Relaxed structures: Li2NiCuO4

In Li2NiCuO4, one Ni atom in 4 was replaced by Co, Ag or Pt. All runs used one cell of 32 atoms, in which the atoms and the lattice relaxed.

Li2NiCuO4 (P2/m), relaxed in HSE06:
{"group": "P2/m", "cell": {"a": 5.013, "b": 2.75, "c": 5.088, "beta": 102.14}, "sites": [["Cu", "1f", 0, 0.5, 0.5], ["Li", "1a", 0, 0, 0], ["Li", "1h", 0.5, 0.5, 0.5], ["Ni", "1d", 0.5, 0, 0], ["O", "2m", 0.2286, 0, 0.6655], ["O", "2n", 0.3104, 0.5, 0.1289]]}

Li2NiCuO4 (P2/m), relaxed in HSEsol:
{"group": "P2/m", "cell": {"a": 4.951, "b": 2.728, "c": 5.019, "beta": 101.66}, "sites": [["Cu", "1f", 0, 0.5, 0.5], ["Li", "1a", 0, 0, 0], ["Li", "1h", 0.5, 0.5, 0.5], ["Ni", "1d", 0.5, 0, 0], ["O", "2m", 0.2287, 0, 0.6666], ["O", "2n", 0.3093, 0.5, 0.1298]]}

Co substituting for Ni in Li2NiCuO4 (P2/m), 1 in 4, spin-polarized, relaxed in r2SCAN:
{"group": "C2/m", "cell": {"a": 10.083, "b": 11.051, "c": 6.228, "beta": 127.74}, "sites": [["Co", "2b", 0, 0.5, 0], ["Cu", "4h", 0, 0.1261, 0.5], ["Cu", "4h", 0, 0.3758, 0.5], ["Li", "4e", 0.25, 0.25, 0], ["Li", "4i", 0.2496, 0.5, 0.0012], ["Li", "8j", 0.2478, 0.3747, 0.4963], ["Ni", "2a", 0, 0, 0], ["Ni", "4g", 0, 0.2495, 0], ["O", "4i", 0.0389, 0, 0.3438], ["O", "4i", 0.0478, 0.5, 0.3482], ["O", "8j", 0.0449, 0.25, 0.3471], ["O", "8j", 0.1578, 0.1242, 0.1216], ["O", "8j", 0.1582, 0.3727, 0.1185]]}

Co substituting for Ni in Li2NiCuO4 (P2/m), 1 in 4, spin-polarized, relaxed in PBEsol (doubtful):
{"group": "C2/m", "cell": {"a": 10.042, "b": 11.076, "c": 6.263, "beta": 128.18}, "sites": [["Co", "2b", 0, 0.5, 0], ["Cu", "4h", 0, 0.1256, 0.5], ["Cu", "4h", 0, 0.3763, 0.5], ["Li", "4e", 0.25, 0.25, 0], ["Li", "4i", 0.2469, 0, 0.9947], ["Li", "8j", 0.2489, 0.3749, 0.4976], ["Ni", "2a", 0, 0, 0], ["Ni", "4g", 0, 0.2499, 0], ["O", "4i", 0.0369, 0, 0.341], ["O", "4i", 0.0433, 0.5, 0.3416], ["O", "8j", 0.0382, 0.2509, 0.3419], ["O", "8j", 0.1586, 0.3743, 0.1219], ["O", "8j", 0.1591, 0.1247, 0.1255]]}

Ag substituting for Ni in Li2NiCuO4 (P2/m), 1 in 4, relaxed in r2SCAN:
{"group": "C2/m", "cell": {"a": 10.027, "b": 11.146, "c": 6.602, "beta": 130.4}, "sites": [["Ag", "2b", 0, 0.5, 0], ["Cu", "4h", 0, 0.125, 0.5], ["Cu", "4h", 0, 0.3727, 0.5], ["Li", "4e", 0.25, 0.25, 0], ["Li", "4i", 0.2419, 0, 0.9985], ["Li", "8j", 0.2447, 0.1289, 0.4923], ["Ni", "2a", 0, 0, 0], ["Ni", "4g", 0, 0.2457, 0], ["O", "4i", 0.0268, 0, 0.3308], ["O", "4i", 0.0284, 0.5, 0.3525], ["O", "8j", 0.0287, 0.249, 0.3325], ["O", "8j", 0.1651, 0.1237, 0.1376], ["O", "8j", 0.1765, 0.3655, 0.1487]]}

Ag substituting for Ni in Li2NiCuO4 (P2/m), 1 in 4, relaxed in PBEsol:
{"group": "C2/m", "cell": {"a": 10.023, "b": 11.185, "c": 6.564, "beta": 130.35}, "sites": [["Ag", "2b", 0, 0.5, 0], ["Cu", "4h", 0, 0.1248, 0.5], ["Cu", "4h", 0, 0.3721, 0.5], ["Li", "4e", 0.25, 0.25, 0], ["Li", "4i", 0.2422, 0, 0.9998], ["Li", "8j", 0.2449, 0.1293, 0.4925], ["Ni", "2a", 0, 0, 0], ["Ni", "4g", 0, 0.2456, 0], ["O", "4i", 0.0273, 0.5, 0.3503], ["O", "4i", 0.0274, 0, 0.3317], ["O", "8j", 0.0296, 0.2485, 0.3334], ["O", "8j", 0.1644, 0.1237, 0.1367], ["O", "8j", 0.1754, 0.3655, 0.1476]]}

Ag substituting for Ni in Li2NiCuO4 (P2/m), 1 in 4, relaxed in HSE06:
{"group": "C2/m", "cell": {"a": 10.121, "b": 11.059, "c": 6.595, "beta": 129.48}, "sites": [["Ag", "2b", 0, 0.5, 0], ["Cu", "4h", 0, 0.1248, 0.5], ["Cu", "4h", 0, 0.3737, 0.5], ["Li", "4e", 0.25, 0.25, 0], ["Li", "4i", 0.2377, 0, 0.9918], ["Li", "8j", 0.2438, 0.1277, 0.4913], ["Ni", "2a", 0, 0, 0], ["Ni", "4g", 0, 0.2462, 0], ["O", "4i", 0.027, 0, 0.3313], ["O", "4i", 0.0377, 0.5, 0.3681], ["O", "8j", 0.0293, 0.2492, 0.3368], ["O", "8j", 0.16, 0.1238, 0.132], ["O", "8j", 0.17, 0.3663, 0.1414]]}

Pt substituting for Ni in Li2NiCuO4 (P2/m), 1 in 4, relaxed in r2SCAN:
{"group": "C2/m", "cell": {"a": 10.066, "b": 11.232, "c": 6.413, "beta": 128.98}, "sites": [["Cu", "4h", 0, 0.1245, 0.5], ["Cu", "4h", 0, 0.3718, 0.5], ["Li", "4e", 0.25, 0.25, 0], ["Li", "4i", 0.2392, 0, 0.9944], ["Li", "8j", 0.2463, 0.1294, 0.4949], ["Ni", "2a", 0, 0, 0], ["Ni", "4g", 0, 0.244, 0], ["O", "4i", 0.03, 0, 0.3348], ["O", "4i", 0.0372, 0.5, 0.3469], ["O", "8j", 0.0325, 0.2478, 0.3354], ["O", "8j", 0.1616, 0.1226, 0.1312], ["O", "8j", 0.1675, 0.3649, 0.1357], ["Pt", "2b", 0, 0.5, 0]]}

Pt substituting for Ni in Li2NiCuO4 (P2/m), 1 in 4, relaxed in PBEsol:
{"group": "C2/m", "cell": {"a": 10.098, "b": 11.254, "c": 6.367, "beta": 128.67}, "sites": [["Cu", "4h", 0, 0.1246, 0.5], ["Cu", "4h", 0, 0.3721, 0.5], ["Li", "4e", 0.25, 0.25, 0], ["Li", "4i", 0.2374, 0, 0.9912], ["Li", "8j", 0.2462, 0.1294, 0.4949], ["Ni", "2a", 0, 0, 0], ["Ni", "4g", 0, 0.2442, 0], ["O", "4i", 0.0315, 0, 0.3366], ["O", "4i", 0.0399, 0.5, 0.35], ["O", "8j", 0.0344, 0.2479, 0.3378], ["O", "8j", 0.1596, 0.1227, 0.1283], ["O", "8j", 0.1653, 0.3654, 0.1322], ["Pt", "2b", 0, 0.5, 0]]}

Pt substituting for Ni in Li2NiCuO4 (P2/m), 1 in 4, relaxed in HSE06:
{"group": "C2/m", "cell": {"a": 10.125, "b": 11.209, "c": 6.379, "beta": 128.39}, "sites": [["Cu", "4h", 0, 0.1243, 0.5], ["Cu", "4h", 0, 0.3715, 0.5], ["Li", "4e", 0.25, 0.25, 0], ["Li", "4i", 0.2399, 0, 0.9976], ["Li", "8j", 0.2467, 0.1296, 0.4951], ["Ni", "2a", 0, 0, 0], ["Ni", "4g", 0, 0.2438, 0], ["O", "4i", 0.0281, 0, 0.3335], ["O", "4i", 0.0345, 0.5, 0.3441], ["O", "8j", 0.0314, 0.2474, 0.3347], ["O", "8j", 0.1577, 0.1224, 0.1284], ["O", "8j", 0.1631, 0.3647, 0.1325], ["Pt", "2b", 0, 0.5, 0]]}
